Monoclinic ScAl5In2N8 from first principles

ScAl5In2N8 was built from Sc3InN4 (R-3m; itself made from ScN by substitution) by replacing 83.3% of the Sc by Al in an ordered pattern.

VASP relaxed the cell in PBEsol, with PBE PAW potentials (N, Al, Sc_sv, In_d), a 520 eV cutoff, Gaussian smearing of 0.02 eV. A copy was also relaxed with the machine-learned potential MACE-MPA-0.

Computing times, on virtual CPUs of a shared server
Method | k-points | One run
PBEsol (VASP) | 8×5×2 | 4.2 min on 2 CPUs
MACE-MPA-0 | n/a | 1 s on 1 CPU
One run is the wall time to compute the 16-atom cell from scratch, at fixed geometry with those k-points, plus any analysis of its bands, orbitals and charges, which differs between methods.

{"space_group": "P2/m (No. 10)", "abc_angstrom": [5.218, 3.014, 10.065], "angles": [90, 99.95, 90], "sites": [["N", "2n", 0.1173, 0.5, 0.8539], ["N", "2m", 0.382, 0, 0.1486], ["N", "2m", 0.1129, 0, 0.376], ["N", "2n", 0.3642, 0.5, 0.6272], ["Al", "2m", 0.245, 0, 0.7399], ["Al", "2n", 0.2491, 0.5, 0.2576], ["Al", "1f", 0, 0.5, 0.5], ["Sc", "1g", 0.5, 0, 0.5], ["In", "1a", 0, 0, 0], ["In", "1e", 0.5, 0.5, 0]]}

At 0 K, MACE-MPA-0 finds no imaginary vibration in a supercell of 64 atoms. Its PBEsol energy of mixing from Sc3InN4 and Al3InN4 in the R-3m structure is +25 meV/atom.

Property | Method and value
Band gap (eV) | PBEsol gives 2.13
Formation energy (eV/atom) | PBEsol gives −0.985, MACE-MPA-0 gives −0.857
Volume per atom (Å³) | PBEsol gives 9.74, MACE-MPA-0 gives 10.02
Bulk modulus (GPa) | MACE-MPA-0 gives 221

In PBEsol the gap is indirect; the valence edge is mainly N p; the conduction edge is mainly Sc d.